Relaxed structures: Cs3Cl2Br

Films of Cs3Cl2Br were cut with (10-10) or (11-20) faces. Each has the bulk's composition, and bare surfaces. Indices refer to the conventional cell of the ordered crystal (P-3m1). On the cubic axes of the simpler crystal in which Cl and Br aren't told apart, (10-10) is of the type {211} and (11-20) is of the type {110}. The in-plane lattice was held at the bulk's, and all atoms relaxed.

The (10-10) surface of Cs3Cl2Br (P-3m1), 8.6 Å film, relaxed in r2SCAN (VASP):
12
Lattice="5.0218 0 0 0 12.3156 0 0 0 20.1317" pbc="T T F"
Cs 0 3.931 6.579
Cl 0 10.902 6.771
Br 2.511 5.824 7.861
Cs 2.511 0.029 8.218
Cs 0 8.307 8.915
Cl 0 2.274 9.375
Cl 2.511 10.042 10.756
Cs 2.511 4.009 11.217
Cs 0 12.286 11.914
Br 0 6.492 12.271
Cl 2.511 1.413 13.361
Cs 2.511 8.385 13.553

The (10-10) surface of Cs3Cl2Br (P-3m1), 8.6 Å film, relaxed in PBEsol (Quantum ESPRESSO):
12
Lattice="4.9391 0 0 0 12.1221 0 0 0 20.1317" pbc="T T F"
Cs 0 3.913 6.661
Cl 0 10.698 6.85
Br 2.47 5.758 7.902
Cs 2.47 0.008 8.239
Cs 0 8.182 8.958
Cl 0 2.234 9.366
Cl 2.47 9.888 10.765
Cs 2.47 3.94 11.174
Cs 0 12.114 11.892
Br 0 6.364 12.229
Cl 2.47 1.424 13.281
Cs 2.47 8.209 13.47

The (11-20) surface of Cs3Cl2Br (P-3m1), 9.9 Å film, relaxed in r2SCAN (VASP):
24
Lattice="12.3156 0 0 0 8.6979 0 0 0 20.4114" pbc="T T F"
Br 6.158 4.349 6.392
Cs 8.365 1.376 6.467
Cs 3.95 7.322 6.467
Cl 1.959 1.474 6.65
Cs 0 4.349 6.584
Cl 10.357 7.224 6.65
Br 6.158 0 8.843
Cs 4.028 2.948 8.896
Cl 10.274 2.859 8.856
Cs 8.287 5.75 8.896
Cl 2.042 5.839 8.856
Cs 0 0 8.994
Cs 0 4.349 11.417
Cs 8.287 1.401 11.516
Cs 4.028 7.297 11.516
Cl 2.042 1.49 11.555
Br 6.158 4.349 11.569
Cl 10.274 7.208 11.555
Cs 0 0 13.828
Cl 10.357 2.875 13.761
Cl 1.959 5.823 13.761
Cs 3.95 2.973 13.945
Cs 8.365 5.725 13.945
Br 6.158 0 14.02

The (11-20) surface of Cs3Cl2Br (P-3m1), 9.9 Å film, relaxed in PBEsol (Quantum ESPRESSO):
24
Lattice="12.1221 0 0 0 8.5548 0 0 0 20.4114" pbc="T T F"
Br 6.061 4.277 6.471
Cs 8.23 1.354 6.555
Cs 3.892 7.201 6.555
Cl 1.934 1.449 6.723
Cs 0 4.277 6.664
Cl 10.188 7.106 6.723
Br 6.061 0 8.867
Cl 10.114 2.814 8.872
Cs 3.968 2.9 8.908
Cl 2.008 5.74 8.872
Cs 8.154 5.655 8.908
Cs 0 0 9
Cs 0 4.277 11.411
Cs 8.154 1.378 11.503
Cl 2.008 1.463 11.539
Br 6.061 4.277 11.545
Cl 10.114 7.092 11.539
Cs 3.968 7.177 11.503
Cs 0 0 13.748
Cl 10.188 2.829 13.689
Cl 1.934 5.726 13.689
Br 6.061 0 13.94
Cs 3.892 2.924 13.857
Cs 8.23 5.631 13.857
